Crystal record: HfTaVN3 (Imm2)

HfTaVN3 was derived from HfTaNbN3 (Imm2; itself made from NbN by substitution) by replacing Nb by V.

Method
We optimised the atoms and lattice with plane-wave PBE in Quantum ESPRESSO, keeping the symmetry. We then ran PW91 (VASP) on the result. For comparison we relaxed it with the machine-learned potential SevenNet-l3i5.

Computing times, on virtual CPUs of a shared server
Method | k-points | One run
PBE (Quantum ESPRESSO) | 11×11×11 | 3 min on 16 CPUs
PW91 (VASP) | 11×11×11 | not given
SevenNet-l3i5 | n/a | under 1 s on 1 CPU
One run is the wall time to compute the 6-atom cell from scratch, at fixed geometry with those k-points, plus any analysis of its bands, orbitals and charges, which differs between methods.

A machine-learned potential finds that this structure, once disturbed, distorts and gains at least 18 meV per atom. The density of states is a broadened average over interpolated bands, and can be 20% or more from the value at the Fermi level itself. The spins were started parallel, and another order may lie lower.

Properties
Formation energy (eV/atom): PBE gives −1.206, SevenNet-l3i5 gives −1.267
Spin moment per atom (μB): PBE gives 0.14, PW91 gives 0.09
Volume per atom (Å³): PBE gives 10.63, SevenNet-l3i5 gives 10.52
Bulk modulus (GPa): SevenNet-l3i5 gives 285
Density of states at E_F (states/eV per atom): PBE gives 0.44, PW91 gives 0.46

It has no band gap in PBE, and the states at the Fermi level are mainly V d.

Stability
At 0 K, SevenNet-l3i5 finds it unstable, with imaginary vibration in a supercell of 48 atoms (down to 40i cm⁻¹).

Structure
The crystal is orthorhombic, Imm2 (No. 44), with a = 3.107 Å, b = 4.357 Å, c = 9.427 Å. Its sites are N 2a (0, 0, 0.999), 2a (0, 0, 0.664), 2a (0, 0, 0.329); V 2b (0, 1/2, 0.350); Hf 2b (1/2, 0, 0.169); Ta 2b (1/2, 0, 0.489).